Trigonal AgAuCu2Sn4 from first principles

AgAuCu2Sn4 was built from CoAuCu2Sn4 (P3m1; itself made from SnCu by substitution) by replacing Co by Ag.

Method
PBE: plane-wave DFT (VASP), gave the structure
SevenNet-l3i5: machine-learned potential, relaxed for itself
SCAN: meta-GGA DFT (VASP), relaxed for itself

Computing times, on virtual CPUs of a shared server
Method | k-points | One run
PBE (VASP) | 10×10×4 | 3.8 min on 2 CPUs
SCAN (VASP) | 10×10×4 | 3.6 min on 6 CPUs
SevenNet-l3i5 | n/a | under 1 s on 1 CPU
One run is the wall time to compute the 8-atom cell from scratch, at fixed geometry with those k-points, plus any analysis of its bands, orbitals and charges, which differs between methods.

The density of states is a broadened average over interpolated bands, and can be 20% or more from the value at the Fermi level itself.

Structure
The crystal is trigonal (P3m1). Its primitive cell in POSCAR format:
AgAuCu2Sn4
1.0
2.1514 3.7263 0
2.1514 -3.7263 0
0 0 -10.7639
Ag Cu Sn Au
1 2 4 1
Direct
0 0 0.0098
0 0 0.2595
0 0 0.4912
0.3333 0.6667 0.1499
0.6667 0.3333 0.3741
0.3333 0.6667 0.6052
0.6667 0.3333 0.8698
0 0 0.7405

Stability
At 0 K, SevenNet-l3i5 finds no imaginary vibration in a supercell of 32 atoms.

Properties
Property | Method and value
Formation energy (eV/atom) | PBE gives −0.056, SevenNet-l3i5 gives −0.052
Volume per atom (Å³) | PBE gives 21.57, SevenNet-l3i5 gives 21.57, SCAN gives 20.32
Bulk modulus (GPa) | SevenNet-l3i5 gives 68
Density of states at E_F (states/eV per atom) | PBE gives 0.37, SCAN gives 0.33

It has no band gap in PBE.